Relaxed structures: Sn2SiSe3S

In Sn2SiSe3S, a fraction x of the Se atoms was replaced by Te. Every composition used one cell of 7 atoms with 3 of these sites, and the atoms and the lattice relaxed.

Sn2SiTeSe2S (Cm), relaxed in PBEsol (VASP):
{"group": "Cm", "cell": {"a": 9.652, "b": 7.694, "c": 6.285, "beta": 118.59}, "sites": [["S", "2a", 0.1581, 0.5, 0.9177], ["Se", "4b", 0.2426, 0.2424, 0.5339], ["Si", "2a", 0.1398, 0.5, 0.5618], ["Sn", "4b", 0.0115, 0.2272, 0.9922], ["Te", "2a", 0.373, 0, 0.1738]]}

Sn2SiTeSe2S (Cm), relaxed in r2SCAN (VASP):
{"group": "Cm", "cell": {"a": 10.029, "b": 7.863, "c": 6.462, "beta": 118.04}, "sites": [["S", "2a", 0.1358, 0.5, 0.8922], ["Se", "4b", 0.2487, 0.248, 0.5529], ["Si", "2a", 0.146, 0.5, 0.5664], ["Sn", "4b", 0.0035, 0.2322, 0.9757], ["Te", "2a", 0.3931, 0, 0.1897]]}

Sn2SiTe2SeS (Cm), unstable to distortion according to a learned potential, relaxed in PBEsol (VASP):
{"group": "Cm", "cell": {"a": 9.917, "b": 8.057, "c": 6.169, "beta": 113.98}, "sites": [["S", "2a", 0.1361, 0.5, 0.8972], ["Se", "2a", 0.414, 0, 0.2046], ["Si", "2a", 0.1348, 0.5, 0.5467], ["Sn", "4b", 0.0082, 0.2388, 0.9907], ["Te", "4b", 0.239, 0.2205, 0.5377]]}

Sn2SiTe2SeS (Cm), unstable to distortion according to a learned potential, relaxed in r2SCAN (VASP):
{"group": "Cm", "cell": {"a": 10.479, "b": 8.227, "c": 6.28, "beta": 114.58}, "sites": [["S", "2a", 0.1186, 0.5, 0.8788], ["Se", "2a", 0.4285, 0, 0.2125], ["Si", "2a", 0.1382, 0.5, 0.5512], ["Sn", "4b", 0.0039, 0.2446, 0.9848], ["Te", "4b", 0.243, 0.2294, 0.5467]]}

Sn2SiTe3S (Cm), unstable to distortion according to a learned potential, relaxed in PBEsol (VASP):
{"group": "Cm", "cell": {"a": 9.79, "b": 8.106, "c": 6.367, "beta": 115.39}, "sites": [["S", "2a", 0.1462, 0.5, 0.9066], ["Si", "2a", 0.1346, 0.5, 0.5603], ["Sn", "4b", 0.0168, 0.2341, 0.9866], ["Te", "2a", 0.3879, 0, 0.1821], ["Te", "4b", 0.2384, 0.2229, 0.5416]]}

Sn2SiTe3S (Cm), unstable to distortion according to a learned potential, relaxed in r2SCAN (VASP):
{"group": "Cm", "cell": {"a": 10.39, "b": 8.312, "c": 6.528, "beta": 115.41}, "sites": [["S", "2a", 0.1235, 0.5, 0.882], ["Si", "2a", 0.1408, 0.5, 0.5649], ["Sn", "4b", 0.0089, 0.242, 0.9761], ["Te", "2a", 0.4079, 0, 0.1979], ["Te", "4b", 0.2446, 0.2322, 0.5543]]}
